Relaxed structures: Nb3Ir

Biaxial strain was applied to Nb3Ir in the (001) plane. Positive strain is tensile. The atoms and the rest of the lattice relaxed, so that the only stress is the imposed one.

Nb3Ir (Pm-3n), -2.4% biaxial strain in the (001) plane, relaxed in r2SCAN (VASP):
{"group": "P4_2/mmc", "cell": {"a": 5.023, "c": 5.222}, "sites": [["Ir", "2c", 0, 0.5, 0], ["Nb", "2e", 0, 0, 0.25], ["Nb", "4k", 0.2495, 0.5, 0.5]]}

Nb3Ir (Pm-3n), -2.4% biaxial strain in the (001) plane, relaxed in PBEsol (VASP):
{"group": "P4_2/mmc", "cell": {"a": 4.985, "c": 5.184}, "sites": [["Ir", "2c", 0, 0.5, 0], ["Nb", "2e", 0, 0, 0.25], ["Nb", "4k", 0.2494, 0.5, 0.5]]}

Nb3Ir (Pm-3n), -1.2% biaxial strain in the (001) plane, relaxed in r2SCAN (VASP):
{"group": "P4_2/mmc", "cell": {"a": 5.085, "c": 5.183}, "sites": [["Ir", "2c", 0, 0.5, 0], ["Nb", "2e", 0, 0, 0.25], ["Nb", "4k", 0.2498, 0.5, 0.5]]}

Nb3Ir (Pm-3n), -1.2% biaxial strain in the (001) plane, relaxed in PBEsol (VASP):
{"group": "P4_2/mmc", "cell": {"a": 5.046, "c": 5.144}, "sites": [["Ir", "2c", 0, 0.5, 0], ["Nb", "2e", 0, 0, 0.25], ["Nb", "4k", 0.2498, 0.5, 0.5]]}

Nb3Ir (Pm-3n), +1.2% biaxial strain in the (001) plane, relaxed in r2SCAN (VASP):
{"group": "P4_2/mmc", "cell": {"a": 5.209, "c": 5.113}, "sites": [["Ir", "2c", 0, 0.5, 0], ["Nb", "2e", 0, 0, 0.25], ["Nb", "4k", 0.2501, 0.5, 0.5]]}

Nb3Ir (Pm-3n), +1.2% biaxial strain in the (001) plane, relaxed in PBEsol (VASP):
{"group": "P4_2/mmc", "cell": {"a": 5.168, "c": 5.072}, "sites": [["Ir", "2c", 0, 0.5, 0], ["Nb", "2e", 0, 0, 0.25], ["Nb", "4k", 0.2502, 0.5, 0.5]]}

Nb3Ir (Pm-3n), +2.4% biaxial strain in the (001) plane, relaxed in r2SCAN (VASP):
{"group": "P4_2/mmc", "cell": {"a": 5.27, "c": 5.08}, "sites": [["Ir", "2c", 0, 0.5, 0], ["Nb", "2e", 0, 0, 0.25], ["Nb", "4k", 0.2501, 0.5, 0.5]]}

Nb3Ir (Pm-3n), +2.4% biaxial strain in the (001) plane, relaxed in PBEsol (VASP):
{"group": "P4_2/mmc", "cell": {"a": 5.23, "c": 5.038}, "sites": [["Ir", "2c", 0, 0.5, 0], ["Nb", "2e", 0, 0, 0.25], ["Nb", "4k", 0.2503, 0.5, 0.5]]}

Nb3Ir (Pm-3n), +2.4% biaxial strain in the (001) plane, other dimensions held, relaxed in r2SCAN (VASP):
{"group": "P4_2/mmc", "cell": {"a": 5.27, "c": 5.147}, "sites": [["Ir", "2c", 0, 0.5, 0], ["Nb", "2e", 0, 0, 0.25], ["Nb", "4k", 0.25, 0.5, 0.5]]}

Nb3Ir (Pm-3n), +2.4% biaxial strain in the (001) plane, other dimensions held, relaxed in PBEsol (VASP):
{"group": "P4_2/mmc", "cell": {"a": 5.23, "c": 5.107}, "sites": [["Ir", "2c", 0, 0.5, 0], ["Nb", "2e", 0, 0, 0.25], ["Nb", "4k", 0.2502, 0.5, 0.5]]}
